Relaxed structures: Cu2ZnGeTe4

In Cu2ZnGeTe4, one Cu atom in 8 (site 2 of 2) was replaced by Zr, Rh or Hf. All runs used one cell of 32 atoms, in which the atoms and the lattice relaxed.

Zr substituting for Cu (site 2 of 2) in Cu2ZnGeTe4 (I-4), 1 in 8, relaxed in r2SCAN:
{"group": "I-4", "cell": {"a": 8.639, "c": 24.288}, "sites": [["Cu", "2a", 0, 0, 0], ["Cu", "2b", 0, 0, 0.5], ["Cu", "2c", 0, 0.5, 0.25], ["Cu", "8g", 0.2403, 0.2511, 0.1217], ["Ge", "4e", 0, 0, 0.2482], ["Ge", "4f", 0, 0.5, 0.5008], ["Te", "8g", 0.0039, 0.2506, 0.6794], ["Te", "8g", 0.0053, 0.7555, 0.4387], ["Te", "8g", 0.0057, 0.2622, 0.1854], ["Te", "8g", 0.0073, 0.7579, 0.9382], ["Zn", "8g", 0.2359, 0.7508, 0.1207], ["Zr", "2d", 0, 0.5, 0.75]]}

Zr substituting for Cu (site 2 of 2) in Cu2ZnGeTe4 (I-4), 1 in 8, relaxed in PBEsol:
{"group": "I-4", "cell": {"a": 8.571, "c": 24.044}, "sites": [["Cu", "2a", 0, 0, 0], ["Cu", "2b", 0, 0, 0.5], ["Cu", "2c", 0, 0.5, 0.25], ["Cu", "8g", 0.2411, 0.2515, 0.1219], ["Ge", "4e", 0, 0, 0.2483], ["Ge", "4f", 0, 0.5, 0.5009], ["Te", "8g", 0.0044, 0.2505, 0.6791], ["Te", "8g", 0.0058, 0.7577, 0.4384], ["Te", "8g", 0.0068, 0.2638, 0.1855], ["Te", "8g", 0.0081, 0.7601, 0.9378], ["Zn", "8g", 0.2361, 0.7507, 0.1208], ["Zr", "2d", 0, 0.5, 0.75]]}

Rh substituting for Cu (site 2 of 2) in Cu2ZnGeTe4 (I-4), 1 in 8, relaxed in r2SCAN:
{"group": "I-4", "cell": {"a": 8.531, "c": 23.995}, "sites": [["Cu", "2a", 0, 0, 0], ["Cu", "2b", 0, 0, 0.5], ["Cu", "2c", 0, 0.5, 0.25], ["Cu", "8g", 0.2488, 0.2496, 0.1247], ["Ge", "4e", 0, 0, 0.2511], ["Ge", "4f", 0, 0.5, 0.0004], ["Rh", "2d", 0, 0.5, 0.75], ["Te", "8g", 0.0053, 0.7566, 0.4364], ["Te", "8g", 0.0055, 0.2542, 0.1873], ["Te", "8g", 0.0057, 0.7554, 0.9369], ["Te", "8g", 0.0083, 0.2604, 0.6868], ["Zn", "8g", 0.2486, 0.2498, 0.8747]]}

Rh substituting for Cu (site 2 of 2) in Cu2ZnGeTe4 (I-4), 1 in 8, relaxed in PBEsol:
{"group": "I-4", "cell": {"a": 8.467, "c": 23.799}, "sites": [["Cu", "2a", 0, 0, 0], ["Cu", "2b", 0, 0, 0.5], ["Cu", "2c", 0, 0.5, 0.25], ["Cu", "8g", 0.248, 0.2496, 0.1245], ["Ge", "4e", 0, 0, 0.2515], ["Ge", "4f", 0, 0.5, 0.0003], ["Rh", "2d", 0, 0.5, 0.75], ["Te", "8g", 0.0059, 0.7587, 0.4361], ["Te", "8g", 0.006, 0.7576, 0.9366], ["Te", "8g", 0.0063, 0.2561, 0.1872], ["Te", "8g", 0.0093, 0.2621, 0.6862], ["Zn", "8g", 0.2489, 0.2496, 0.8746]]}

Hf substituting for Cu (site 2 of 2) in Cu2ZnGeTe4 (I-4), 1 in 8, relaxed in r2SCAN:
{"group": "I-4", "cell": {"a": 8.634, "c": 24.308}, "sites": [["Cu", "2a", 0, 0, 0], ["Cu", "2b", 0, 0, 0.5], ["Cu", "2c", 0, 0.5, 0.25], ["Cu", "8g", 0.2406, 0.2507, 0.1216], ["Ge", "4e", 0, 0, 0.2479], ["Ge", "4f", 0, 0.5, 0.5003], ["Hf", "2d", 0, 0.5, 0.75], ["Te", "8g", 0.0038, 0.2539, 0.6798], ["Te", "8g", 0.005, 0.7562, 0.4384], ["Te", "8g", 0.0058, 0.2624, 0.1852], ["Te", "8g", 0.0075, 0.7575, 0.9385], ["Zn", "8g", 0.2359, 0.7516, 0.1206]]}

Hf substituting for Cu (site 2 of 2) in Cu2ZnGeTe4 (I-4), 1 in 8, relaxed in PBEsol:
{"group": "I-4", "cell": {"a": 8.565, "c": 24.075}, "sites": [["Cu", "2a", 0, 0, 0], ["Cu", "2b", 0, 0, 0.5], ["Cu", "2c", 0, 0.5, 0.25], ["Cu", "8g", 0.2414, 0.2511, 0.1219], ["Ge", "4e", 0, 0, 0.248], ["Ge", "4f", 0, 0.5, 0.5004], ["Hf", "2d", 0, 0.5, 0.75], ["Te", "8g", 0.0042, 0.2532, 0.6794], ["Te", "8g", 0.0056, 0.7584, 0.4382], ["Te", "8g", 0.0069, 0.2642, 0.1852], ["Te", "8g", 0.0083, 0.7598, 0.938], ["Zn", "8g", 0.236, 0.7514, 0.1207]]}
